Relaxed structures: In4Al3P4As3

In In4Al3P4As3, one P atom in 12 (site 3 of 4) was replaced by S, Ge or Sb. All runs used one cell of 42 atoms, in which the atoms and the lattice relaxed.

In4Al3P4As3 (Cm), relaxed in r2SCAN:
{"group": "Cm", "cell": {"a": 7.109, "b": 4.105, "c": 23.605, "beta": 95.76}, "sites": [["Al", "2a", 0.0735, 0.5, 0.7206], ["Al", "2a", 0.1427, 0, 0.4284], ["Al", "2a", 0.4993, 0.5, 0.9978], ["As", "2a", 0.1775, 0, 0.5324], ["As", "2a", 0.3959, 0.5, 0.6879], ["As", "2a", 0.4652, 0, 0.3957], ["In", "2a", 0.2121, 0.5, 0.1364], ["In", "2a", 0.2865, 0, 0.8594], ["In", "2a", 0.3586, 0.5, 0.5756], ["In", "2a", 0.4277, 0, 0.2831], ["P", "2a", 0.0327, 0, 0.0982], ["P", "2a", 0.107, 0.5, 0.821], ["P", "2a", 0.2483, 0.5, 0.2448], ["P", "2a", 0.3229, 0, 0.9686]]}

In4Al3P4As3 (Cm), relaxed in PBEsol:
{"group": "Cm", "cell": {"a": 7.09, "b": 4.093, "c": 23.515, "beta": 95.77}, "sites": [["Al", "2a", 0.0736, 0.5, 0.7208], ["Al", "2a", 0.1426, 0, 0.4281], ["Al", "2a", 0.4992, 0.5, 0.9976], ["As", "2a", 0.1776, 0, 0.5325], ["As", "2a", 0.396, 0.5, 0.688], ["As", "2a", 0.465, 0, 0.3953], ["In", "2a", 0.212, 0.5, 0.1363], ["In", "2a", 0.2866, 0, 0.8597], ["In", "2a", 0.3587, 0.5, 0.5758], ["In", "2a", 0.4276, 0, 0.2827], ["P", "2a", 0.0327, 0, 0.0983], ["P", "2a", 0.1072, 0.5, 0.8215], ["P", "2a", 0.2483, 0.5, 0.2446], ["P", "2a", 0.323, 0, 0.9688]]}

In4Al3P4As3 (Cm), relaxed in r2SCAN+rVV10:
{"group": "Cm", "cell": {"a": 7.087, "b": 4.092, "c": 23.534, "beta": 95.76}, "sites": [["Al", "2a", 0.0007, 0, 0.0023], ["Al", "2a", 0.3573, 0.5, 0.5717], ["Al", "2a", 0.4265, 0, 0.2795], ["As", "2a", 0.0349, 0.5, 0.6043], ["As", "2a", 0.1041, 0, 0.3122], ["As", "2a", 0.3225, 0.5, 0.4677], ["In", "2a", 0.0722, 0.5, 0.7168], ["In", "2a", 0.1414, 0, 0.4243], ["In", "2a", 0.2135, 0.5, 0.1405], ["In", "2a", 0.2879, 0, 0.8635], ["P", "2a", 0.1771, 0.5, 0.0313], ["P", "2a", 0.2516, 0, 0.7551], ["P", "2a", 0.393, 0, 0.179], ["P", "2a", 0.4673, 0.5, 0.9017]]}

S substituting for P (site 3 of 4) in In4Al3P4As3 (Cm), 1 in 12, relaxed in r2SCAN:
42
Lattice="0.0019 7.1196 0.0035 6.1667 -3.5582 0.0035 -2.076 -1.1986 -23.4967" pbc="T T T"
Al 2.03 -1.193 -23.445
Al -0.012 2.366 -23.445
Al 4.094 2.356 -23.442
P -0.032 -0.005 -22.778
P 4.092 -0.024 -22.774
P 2.048 3.556 -22.774
In 0.055 -0.051 -20.241
In 4.095 0.074 -20.238
In 1.968 3.509 -20.238
S 4.093 -2.382 -19.276
P 2.039 1.177 -19.259
P -0.017 4.736 -19.259
Al 4.097 -2.38 -16.916
Al 2.042 1.179 -16.899
Al -0.013 4.738 -16.899
As 2.048 -1.199 -16.172
As -0.022 2.36 -16.172
As 4.097 2.374 -16.169
In 2.052 -1.198 -13.51
In -0.019 2.362 -13.51
In 4.101 2.377 -13.507
As -0.007 -0.011 -12.507
As 4.099 0.001 -12.504
As 2.038 3.549 -12.504
Al -0.005 -0.004 -10.056
Al 4.106 -0.001 -10.053
Al 2.049 3.556 -10.053
As 4.105 -2.376 -9.298
As 2.049 1.184 -9.293
As -0.005 4.742 -9.293
In 4.104 -2.376 -6.645
In 2.047 1.183 -6.642
In -0.007 4.741 -6.642
P 2.046 -1.192 -5.75
P -0.01 2.367 -5.744
P 4.103 2.369 -5.746
In 2.059 -1.184 -3.203
In 0.004 2.375 -3.195
In 4.116 2.376 -3.199
P 0.002 -0.002 -2.301
P 4.111 0.004 -2.298
P 2.061 3.563 -2.298

S substituting for P (site 3 of 4) in In4Al3P4As3 (Cm), 1 in 12, relaxed in PBEsol:
42
Lattice="0.002 7.1002 0.0037 6.15 -3.5484 0.0037 -2.0718 -1.1962 -23.3999" pbc="T T T"
Al 2.022 -1.19 -23.343
Al 4.082 2.347 -23.339
Al -0.011 2.36 -23.343
P -0.033 -0.005 -22.69
P 4.08 -0.025 -22.686
P 2.043 3.546 -22.686
In 0.051 -0.051 -20.164
In 4.082 0.071 -20.16
In 1.963 3.5 -20.16
S 4.08 -2.377 -19.217
P 2.031 1.172 -19.187
P -0.018 4.722 -19.187
Al 4.084 -2.375 -16.857
Al 2.035 1.175 -16.83
Al -0.014 4.724 -16.83
As 2.041 -1.197 -16.108
As -0.024 2.352 -16.108
As 4.085 2.368 -16.105
In 2.047 -1.196 -13.458
In -0.023 2.353 -13.458
In 4.088 2.372 -13.455
As -0.007 -0.013 -12.457
As 4.086 0.002 -12.454
As 2.029 3.538 -12.454
Al -0.004 -0.005 -10.007
Al 4.094 0 -10.004
Al 2.044 3.546 -10.004
As 4.094 -2.369 -9.251
As 2.044 1.18 -9.245
As -0.005 4.729 -9.245
In 4.093 -2.369 -6.609
In 2.041 1.18 -6.604
In -0.007 4.728 -6.604
P 2.041 -1.189 -5.721
P -0.01 2.361 -5.715
P 4.091 2.363 -5.718
In 2.054 -1.181 -3.186
In 0.004 2.368 -3.177
In 4.104 2.37 -3.182
P 0.002 -0.002 -2.295
P 4.1 0.004 -2.291
P 2.056 3.553 -2.291

S substituting for P (site 3 of 4) in In4Al3P4As3 (Cm), 1 in 12, relaxed in r2SCAN+rVV10:
42
Lattice="0.0021 7.0969 0.0035 6.1471 -3.5467 0.0035 -2.0698 -1.195 -23.4208" pbc="T T T"
Al 2.022 -1.189 -23.367
Al 4.08 2.347 -23.364
Al -0.012 2.358 -23.367
P -0.033 -0.005 -22.704
P 4.078 -0.025 -22.701
P 2.042 3.544 -22.701
In 0.053 -0.05 -20.175
In 4.082 0.072 -20.172
In 1.963 3.499 -20.172
S 4.08 -2.375 -19.216
P 2.032 1.173 -19.195
P -0.017 4.721 -19.195
Al 4.084 -2.373 -16.86
Al 2.035 1.175 -16.84
Al -0.013 4.723 -16.84
As 2.041 -1.196 -16.119
As -0.023 2.352 -16.119
As 4.084 2.367 -16.116
In 2.046 -1.194 -13.468
In -0.02 2.354 -13.468
In 4.088 2.37 -13.465
As -0.007 -0.012 -12.467
As 4.085 0.001 -12.463
As 2.031 3.538 -12.463
Al -0.004 -0.004 -10.022
Al 4.093 0 -10.019
Al 2.043 3.545 -10.019
As 4.092 -2.368 -9.269
As 2.043 1.18 -9.263
As -0.005 4.727 -9.263
In 4.091 -2.369 -6.626
In 2.04 1.179 -6.622
In -0.007 4.725 -6.622
P 2.04 -1.189 -5.732
P -0.01 2.359 -5.726
P 4.089 2.362 -5.729
In 2.053 -1.181 -3.195
In 0.004 2.367 -3.186
In 4.103 2.369 -3.192
P 0.002 -0.002 -2.295
P 4.098 0.004 -2.292
P 2.055 3.552 -2.292

Ge substituting for P (site 3 of 4) in In4Al3P4As3 (Cm), 1 in 12, spin-polarized, relaxed in r2SCAN:
42
Lattice="-0.0006 7.1086 -0.0003 6.1559 -3.5548 -0.0003 -2.0501 -1.1836 -23.6311" pbc="T T T"
Al -2.049 -1.178 -23.616
Al 2.06 -1.186 -23.616
Al -0.002 2.368 -23.615
P 0.016 -0.006 -22.937
P 4.107 0.017 -22.937
P 2.042 3.549 -22.937
In 0.002 0 -20.366
In 4.104 0.001 -20.366
In 2.052 3.554 -20.367
P 2.054 1.187 -19.411
P 0.003 4.74 -19.411
Ge 4.107 -2.368 -19.342
Al 2.052 1.185 -17.031
Al 0 4.739 -17.031
Al 4.103 -2.37 -16.923
As 2.033 -1.174 -16.21
As 4.104 2.348 -16.21
As 0.018 2.38 -16.211
In 2.034 -1.174 -13.581
In 4.104 2.348 -13.581
In 0.019 2.38 -13.582
As -0.013 0.009 -12.546
As 4.105 -0.016 -12.547
As 2.066 3.563 -12.547
Al -0.003 0.002 -10.101
Al 4.104 -0.004 -10.101
Al 2.054 3.555 -10.101
As 4.104 -2.37 -9.329
As 2.052 1.184 -9.339
As 0 4.74 -9.339
In 4.103 -2.371 -6.682
In 2.054 1.184 -6.689
In 0 4.741 -6.689
P 2.052 -1.184 -5.789
P 0.002 2.371 -5.798
P 4.104 2.368 -5.789
In 2.052 -1.184 -3.236
In 0.001 2.37 -3.249
In 4.104 2.369 -3.236
P 0 0.005 -2.349
P 4.108 -0.003 -2.349
P 2.049 3.552 -2.348

Ge substituting for P (site 3 of 4) in In4Al3P4As3 (Cm), 1 in 12, spin-polarized, relaxed in PBEsol:
42
Lattice="0.0007 7.0874 -0.0004 6.1382 -3.543 -0.0004 -2.0441 -1.1802 -23.5433" pbc="T T T"
Al 4.095 -4.716 -23.523
Al 2.055 -1.183 -23.523
Al -0.003 2.361 -23.523
P 0.016 -0.006 -22.856
P 4.095 0.018 -22.856
P 2.036 3.538 -22.856
In 0.005 0 -20.297
In 4.095 0.004 -20.297
In 2.046 3.544 -20.297
P 2.049 1.182 -19.356
P 0.003 4.727 -19.356
Ge 4.095 -2.361 -19.279
Al 2.047 1.182 -16.981
Al 0.001 4.726 -16.981
Al 4.092 -2.362 -16.861
As 2.027 -1.169 -16.154
As 4.093 2.34 -16.155
As 0.02 2.374 -16.156
In 2.026 -1.167 -13.537
In 4.095 2.339 -13.538
In 0.024 2.376 -13.539
As -0.016 0.011 -12.501
As 4.094 -0.018 -12.501
As 2.064 3.554 -12.501
Al -0.003 0.002 -10.055
Al 4.093 -0.003 -10.055
Al 2.05 3.546 -10.055
As 4.092 -2.362 -9.282
As 2.047 1.181 -9.294
As 0.001 4.726 -9.294
In 2.049 1.181 -6.653
In 0.001 4.728 -6.653
In 4.091 -2.363 -6.645
P 2.045 -1.18 -5.76
P 0.002 2.364 -5.772
P 4.093 2.362 -5.761
In 2.045 -1.181 -3.218
In 0.001 2.363 -3.234
In 4.093 2.362 -3.219
P -0.001 0.005 -2.342
P 4.097 -0.003 -2.342
P 2.043 3.542 -2.342

Ge substituting for P (site 3 of 4) in In4Al3P4As3 (Cm), 1 in 12, spin-polarized, relaxed in r2SCAN+rVV10:
42
Lattice="-0.0007 7.0856 -0.0003 6.136 -3.5434 -0.0003 -2.0432 -1.1796 -23.5605" pbc="T T T"
Al -2.042 -1.173 -23.543
Al 2.054 -1.182 -23.544
Al -0.002 2.361 -23.543
P 0.017 -0.006 -22.869
P 4.094 0.017 -22.869
P 2.036 3.537 -22.869
In 0.001 0 -20.307
In 4.091 0.001 -20.307
In 2.046 3.543 -20.307
P 2.047 1.183 -19.355
P 0.003 4.725 -19.355
Ge 4.094 -2.36 -19.283
Al 2.045 1.181 -16.98
Al 0 4.724 -16.98
Al 4.09 -2.363 -16.87
As 2.026 -1.17 -16.161
As 4.09 2.339 -16.161
As 0.019 2.373 -16.162
In 2.027 -1.17 -13.542
In 4.091 2.34 -13.543
In 0.02 2.373 -13.543
As -0.014 0.01 -12.508
As 4.092 -0.017 -12.508
As 2.06 3.552 -12.508
Al -0.003 0.002 -10.069
Al 4.091 -0.004 -10.069
Al 2.047 3.544 -10.069
As 4.09 -2.362 -9.3
As 2.046 1.181 -9.31
As 0 4.724 -9.31
In 4.089 -2.363 -6.663
In 2.048 1.18 -6.67
In 0 4.726 -6.67
P 2.045 -1.18 -5.771
P 0.002 2.363 -5.782
P 4.091 2.361 -5.772
In 2.045 -1.181 -3.228
In 0.001 2.362 -3.242
In 4.09 2.361 -3.228
P 0 0.005 -2.342
P 4.095 -0.003 -2.343
P 2.042 3.541 -2.342

Sb substituting for P (site 3 of 4) in In4Al3P4As3 (Cm), 1 in 12, relaxed in r2SCAN:
42
Lattice="0 7.1451 0.0001 6.1879 -3.5726 0.0001 -2.0631 -1.1911 -23.6239" pbc="T T T"
P 0.02 -0.012 -22.954
P 4.125 0.024 -22.954
P 2.042 3.561 -22.953
In 0.143 -0.083 -20.392
In 4.125 0.165 -20.392
In 1.919 3.49 -20.392
Sb 4.125 -2.382 -19.407
P 2.062 1.191 -19.381
P 0 4.763 -19.381
Al 2.062 1.19 -17
Al -0.001 4.763 -17
Al 4.125 -2.382 -16.809
As 2.039 -1.178 -16.179
As 0.023 2.395 -16.18
As 4.125 2.354 -16.179
In 2.041 -1.179 -13.538
In 0.021 2.394 -13.539
In 4.125 2.357 -13.538
As -0.015 0.009 -12.536
As 4.126 -0.018 -12.536
As 2.078 3.581 -12.536
Al -0.003 0.002 -10.091
Al 4.125 -0.004 -10.091
Al 2.065 3.574 -10.091
As 4.124 -2.382 -9.326
As 2.063 1.19 -9.337
As -0.001 4.764 -9.337
In 4.122 -2.384 -6.682
In 2.066 1.189 -6.689
In 0 4.767 -6.689
P 2.062 -1.19 -5.794
P 0.001 2.382 -5.812
P 4.125 2.38 -5.794
In 0 2.382 -3.268
In 2.062 -1.191 -3.243
In 4.125 2.381 -3.243
P -0.001 0.009 -2.366
P 4.133 -0.005 -2.366
P 2.055 3.568 -2.366
Al 0 0.003 -0.007
Al 4.128 -0.002 -0.007
Al 2.06 3.571 -0.007

Sb substituting for P (site 3 of 4) in In4Al3P4As3 (Cm), 1 in 12, relaxed in PBEsol:
42
Lattice="0 7.125 0.0001 6.1704 -3.5625 0.0001 -2.0575 -1.1879 -23.5301" pbc="T T T"
P 0.02 -0.012 -22.868
P 4.113 0.023 -22.868
P 2.037 3.551 -22.867
In 0.143 -0.083 -20.319
In 4.113 0.165 -20.319
In 1.913 3.479 -20.318
Sb 4.113 -2.375 -19.335
P 2.056 1.187 -19.316
P -0.001 4.75 -19.316
Al 2.056 1.187 -16.939
Al -0.001 4.75 -16.939
Al 4.113 -2.376 -16.741
As 2.031 -1.173 -16.118
As 4.113 2.345 -16.118
As 0.024 2.389 -16.119
In 2.033 -1.174 -13.487
In 4.114 2.348 -13.487
In 0.024 2.389 -13.489
As -0.018 0.011 -12.488
As 4.114 -0.021 -12.488
As 2.074 3.572 -12.488
Al -0.004 0.002 -10.044
Al 4.113 -0.005 -10.044
Al 2.059 3.564 -10.044
As 4.112 -2.376 -9.279
As 2.057 1.186 -9.292
As -0.001 4.751 -9.292
In 2.061 1.185 -6.653
In 0 4.754 -6.653
In 4.11 -2.377 -6.644
P 2.056 -1.187 -5.765
P 0.001 2.376 -5.786
P 4.114 2.373 -5.765
In 0.001 2.375 -3.254
In 2.056 -1.187 -3.225
In 4.113 2.374 -3.225
P -0.001 0.01 -2.36
P 4.122 -0.006 -2.36
P 2.048 3.558 -2.36
Al 0 0.005 -0.003
Al 4.118 -0.002 -0.003
Al 2.054 3.561 -0.003

Sb substituting for P (site 3 of 4) in In4Al3P4As3 (Cm), 1 in 12, relaxed in r2SCAN+rVV10:
42
Lattice="0 7.1222 0.0001 6.168 -3.5611 0.0001 -2.0565 -1.1873 -23.5511" pbc="T T T"
P 0.02 -0.012 -22.884
P 4.112 0.023 -22.884
P 2.035 3.549 -22.884
In 0.143 -0.083 -20.331
In 4.112 0.166 -20.331
In 1.912 3.478 -20.331
Sb 4.112 -2.374 -19.347
P 2.056 1.187 -19.32
P 0 4.748 -19.32
Al 2.056 1.187 -16.945
Al -0.001 4.748 -16.945
Al 4.111 -2.374 -16.755
As 2.031 -1.174 -16.128
As 4.111 2.346 -16.128
As 0.023 2.388 -16.129
In 2.034 -1.174 -13.497
In 4.112 2.349 -13.497
In 0.022 2.387 -13.498
As -0.016 0.01 -12.496
As 4.112 -0.019 -12.496
As 2.072 3.57 -12.496
Al -0.004 0.002 -10.059
Al 4.112 -0.004 -10.058
Al 2.058 3.562 -10.058
As 4.11 -2.375 -9.297
As 2.056 1.186 -9.308
As -0.001 4.749 -9.308
In 4.108 -2.376 -6.662
In 2.06 1.185 -6.67
In 0 4.752 -6.67
P 2.055 -1.186 -5.776
P 0.001 2.375 -5.796
P 4.112 2.373 -5.776
In 0.001 2.374 -3.261
In 2.055 -1.187 -3.234
In 4.112 2.373 -3.234
P -0.001 0.01 -2.36
P 4.12 -0.006 -2.36
P 2.048 3.556 -2.36
Al 0 0.004 -0.005
Al 4.116 -0.002 -0.005
Al 2.053 3.559 -0.005
